Relaxed structures: NpB12

In NpB12, every Np atom was replaced by Sc, Zr or Lu. Each began in the structure of NpB12, and the atoms and the lattice relaxed within its symmetry.

NpB12 (Fm-3m), spin-polarized, relaxed in LDA (our DFT code):
{"group": "Fm-3m", "cell": {"a": 7.355}, "sites": [["B", "48i", 0, 0.1692, 0.3308], ["Np", "4a", 0, 0, 0]]}

NpB12 (Fm-3m), spin-polarized, relaxed in HISS (our DFT code):
{"group": "Fm-3m", "cell": {"a": 7.433}, "sites": [["B", "48i", 0, 0.1692, 0.3308], ["Np", "4a", 0, 0, 0]]}

ScB12 (Fm-3m), relaxed in LDA (our DFT code):
{"group": "Fm-3m", "cell": {"a": 7.313}, "sites": [["B", "48i", 0, 0.1691, 0.3309], ["Sc", "4a", 0, 0, 0]]}

ScB12 (Fm-3m), relaxed in r2SCAN-L (VASP):
{"group": "Fm-3m", "cell": {"a": 7.397}, "sites": [["B", "48i", 0, 0.1695, 0.3305], ["Sc", "4a", 0, 0, 0]]}

ScB12 (Fm-3m), relaxed in HISS (our DFT code):
{"group": "Fm-3m", "cell": {"a": 7.351}, "sites": [["B", "48i", 0, 0.1692, 0.3308], ["Sc", "4a", 0, 0, 0]]}

ScB12 (Fm-3m), relaxed in HSE06 (our DFT code):
{"group": "Fm-3m", "cell": {"a": 7.378}, "sites": [["B", "48i", 0, 0.1692, 0.3308], ["Sc", "4a", 0, 0, 0]]}

ZrB12 (Fm-3m), relaxed in LDA (our DFT code):
{"group": "Fm-3m", "cell": {"a": 7.308}, "sites": [["B", "48i", 0, 0.1694, 0.3306], ["Zr", "4a", 0, 0, 0]]}

ZrB12 (Fm-3m), relaxed in r2SCAN-L (VASP):
{"group": "Fm-3m", "cell": {"a": 7.392}, "sites": [["B", "48i", 0, 0.1698, 0.3302], ["Zr", "4a", 0, 0, 0]]}

ZrB12 (Fm-3m), relaxed in HISS (our DFT code):
{"group": "Fm-3m", "cell": {"a": 7.339}, "sites": [["B", "48i", 0, 0.1696, 0.3304], ["Zr", "4a", 0, 0, 0]]}

ZrB12 (Fm-3m), relaxed in HSE06 (our DFT code):
{"group": "Fm-3m", "cell": {"a": 7.367}, "sites": [["B", "48i", 0, 0.1696, 0.3304], ["Zr", "4a", 0, 0, 0]]}

LuB12 (Fm-3m), relaxed in LDA (our DFT code):
{"group": "Fm-3m", "cell": {"a": 7.353}, "sites": [["B", "48i", 0, 0.169, 0.331], ["Lu", "4a", 0, 0, 0]]}

LuB12 (Fm-3m), relaxed in r2SCAN-L (VASP):
{"group": "Fm-3m", "cell": {"a": 7.444}, "sites": [["B", "48i", 0, 0.1693, 0.3307], ["Lu", "4a", 0, 0, 0]]}

LuB12 (Fm-3m), relaxed in HISS (our DFT code):
{"group": "Fm-3m", "cell": {"a": 7.402}, "sites": [["B", "48i", 0, 0.169, 0.331], ["Lu", "4a", 0, 0, 0]]}

LuB12 (Fm-3m), relaxed in HSE06 (our DFT code):
{"group": "Fm-3m", "cell": {"a": 7.43}, "sites": [["B", "48i", 0, 0.169, 0.331], ["Lu", "4a", 0, 0, 0]]}

LuB12 (Fm-3m), held on the lattice of NpB12, relaxed in PBEsol (our DFT code):
{"group": "Fm-3m", "cell": {"a": 7.413}, "sites": [["B", "48i", 0, 0.1691, 0.3309], ["Lu", "4a", 0, 0, 0]]}

LuB12 (Fm-3m), held on the lattice of NpB12, relaxed in LDA (our DFT code):
{"group": "Fm-3m", "cell": {"a": 7.355}, "sites": [["B", "48i", 0, 0.169, 0.331], ["Lu", "4a", 0, 0, 0]]}

LuB12 (Fm-3m), held on the lattice of NpB12, relaxed in r2SCAN (VASP):
{"group": "Fm-3m", "cell": {"a": 7.409}, "sites": [["B", "48i", 0, 0.1692, 0.3308], ["Lu", "4a", 0, 0, 0]]}

LuB12 (Fm-3m), held on the lattice of NpB12, relaxed in r2SCAN-L (VASP):
{"group": "Fm-3m", "cell": {"a": 7.489}, "sites": [["B", "48i", 0, 0.1693, 0.3307], ["Lu", "4a", 0, 0, 0]]}

LuB12 (Fm-3m), held on the lattice of NpB12, relaxed in HISS (our DFT code):
{"group": "Fm-3m", "cell": {"a": 7.433}, "sites": [["B", "48i", 0, 0.1689, 0.3311], ["Lu", "4a", 0, 0, 0]]}

LuB12 (Fm-3m), held on the lattice of NpB12, relaxed in HSE06 (our DFT code):
{"group": "Fm-3m", "cell": {"a": 7.436}, "sites": [["B", "48i", 0, 0.169, 0.331], ["Lu", "4a", 0, 0, 0]]}
